Crystal record: NaTiWO4 (P3m1)

The starting structure is that of NaNb2O4 (P-3m1), with Nb replaced by equal parts of Ti and W in one ordered arrangement.

Structure relaxed by PBE+D3(BJ) in a DFT program. Relaxed separately: r2SCAN+D3(BJ).

Computing times, on virtual CPUs of a shared Intel Xeon (Granite Rapids) server
Method | k-points | One run
PBE+D3(BJ) | 14×14×4 | 88 s on 2 CPUs
r2SCAN+D3(BJ) | 14×14×4 | 89 s on 2 CPUs
HSE06 | 8×8×2 | 2.6 min on 2 CPUs
One run is the wall time to compute the 7-atom cell from scratch, at fixed geometry with those k-points, plus any analysis of its bands, orbitals and charges, which differs between methods.

The density of states is a broadened average over interpolated bands, and can be 20% or more from the value at the Fermi level itself. Bulk NaTiWO4 was computed with parallel spins. At its relaxed geometry under PBE+D3(BJ), the lower of two antiparallel starts ends within 15 meV per magnetic atom, so the true order is left open. The k-mesh alone can make changes of about 3% in the density of states, so its trend here is hardly resolved.

Property | Method and value
Formation energy (eV/atom) | PBE+D3(BJ) gives −2.105, r2SCAN+D3(BJ) gives −2.287
Spin moment per atom (μB) | PBE+D3(BJ) gives 0.10, r2SCAN+D3(BJ) gives 0.10
Volume per atom (Å³) | PBE+D3(BJ) gives 10.83, r2SCAN+D3(BJ) gives 10.72
Density of states at E_F (states/eV per atom) | PBE+D3(BJ) gives 0.43, r2SCAN+D3(BJ) gives 0.33

It has no band gap in PBE+D3(BJ), and the states at the Fermi level are mainly W d and Ti d.

data_NaTiWO4
_symmetry_space_group_name_H-M 'P3m1'
_symmetry_Int_Tables_number 156
_cell_length_a 2.883
_cell_length_b 2.883
_cell_length_c 10.533
_cell_angle_alpha 90
_cell_angle_beta 90
_cell_angle_gamma 120
loop_
_atom_site_label
_atom_site_fract_x
_atom_site_fract_y
_atom_site_fract_z
O1 0.6667 0.3333 0.348
O2 0.3333 0.6667 0.6525
O3 0.3333 0.6667 0.8763
O4 0.6667 0.3333 0.1101
Na1 0 0 0.5132
Ti1 0.6667 0.3333 0.7769
W1 0.3333 0.6667 0.2229